Relaxed structures: HfSiC2

One point defect at a time was put into HfSiC2: Si vacancy; F interstitial. The perfect cell has 28 atoms. Its lattice was held, and the atoms relaxed.

A neutral Si vacancy in HfSiC2 (R3m), 28-atom cell, spin-polarized, relaxed in PBEsol:
{"group": "R3", "cell": {"a": 8.676, "c": 16.687}, "sites": [["C", "3a", 0, 0, 0.298], ["C", "3a", 0, 0, 0.786], ["C", "9b", 0.036, 0.8013, 0.9608], ["C", "9b", 0.0464, 0.8065, 0.4428], ["C", "9b", 0.0917, 0.3627, 0.2864], ["C", "9b", 0.1421, 0.4352, 0.7734], ["Hf", "3a", 0, 0, 0.1648], ["Hf", "9b", 0.0537, 0.813, 0.8284], ["Hf", "9b", 0.1412, 0.4278, 0.1611], ["Si", "9b", 0.0419, 0.8075, 0.3316], ["Si", "9b", 0.1416, 0.4413, 0.6619]]}

A neutral Si vacancy in HfSiC2 (R3m), 28-atom cell, spin-polarized, relaxed in r2SCAN (doubtful):
{"group": "R3", "cell": {"a": 8.727, "c": 16.695}, "sites": [["C", "3a", 0, 0, 0.154], ["C", "3a", 0, 0, 0.6423], ["C", "9b", 0.0364, 0.8017, 0.8178], ["C", "9b", 0.0457, 0.8072, 0.3], ["C", "9b", 0.0941, 0.3659, 0.1451], ["C", "9b", 0.1413, 0.4342, 0.6311], ["Hf", "3a", 0, 0, 0.021], ["Hf", "9b", 0.0516, 0.812, 0.6843], ["Hf", "9b", 0.1411, 0.4278, 0.0181], ["Si", "9b", 0.0418, 0.8092, 0.1886], ["Si", "9b", 0.1421, 0.4412, 0.5195]]}

A neutral F interstitial in HfSiC2 (R3m), 28-atom cell, relaxed in PBEsol:
{"group": "R3", "cell": {"a": 8.676, "c": 16.687}, "sites": [["C", "3a", 0, 0, 0.3548], ["C", "3a", 0, 0, 0.8728], ["C", "9b", 0.0454, 0.8084, 0.5387], ["C", "9b", 0.0473, 0.8063, 0.0172], ["C", "9b", 0.1346, 0.4194, 0.875], ["C", "9b", 0.1496, 0.4304, 0.3525], ["F", "3a", 0, 0, 0.1233], ["Hf", "3a", 0, 0, 0.741], ["Hf", "9b", 0.0479, 0.8095, 0.4068], ["Hf", "9b", 0.1408, 0.4262, 0.738], ["Si", "3a", 0, 0, 0.2421], ["Si", "9b", 0.0479, 0.8102, 0.9056], ["Si", "9b", 0.1418, 0.4309, 0.2397]]}

A neutral F interstitial in HfSiC2 (R3m), 28-atom cell, relaxed in r2SCAN:
{"group": "R3", "cell": {"a": 8.727, "c": 16.695}, "sites": [["C", "3a", 0, 0, 0.4345], ["C", "3a", 0, 0, 0.9161], ["C", "9b", 0.0451, 0.8082, 0.1001], ["C", "9b", 0.0475, 0.8058, 0.579], ["C", "9b", 0.134, 0.4188, 0.4367], ["C", "9b", 0.1484, 0.4307, 0.9145], ["F", "3a", 0, 0, 0.6844], ["Hf", "3a", 0, 0, 0.3021], ["Hf", "9b", 0.0484, 0.81, 0.9675], ["Hf", "9b", 0.1417, 0.4272, 0.2994], ["Si", "3a", 0, 0, 0.8036], ["Si", "9b", 0.0483, 0.8102, 0.4677], ["Si", "9b", 0.1416, 0.431, 0.8018]]}
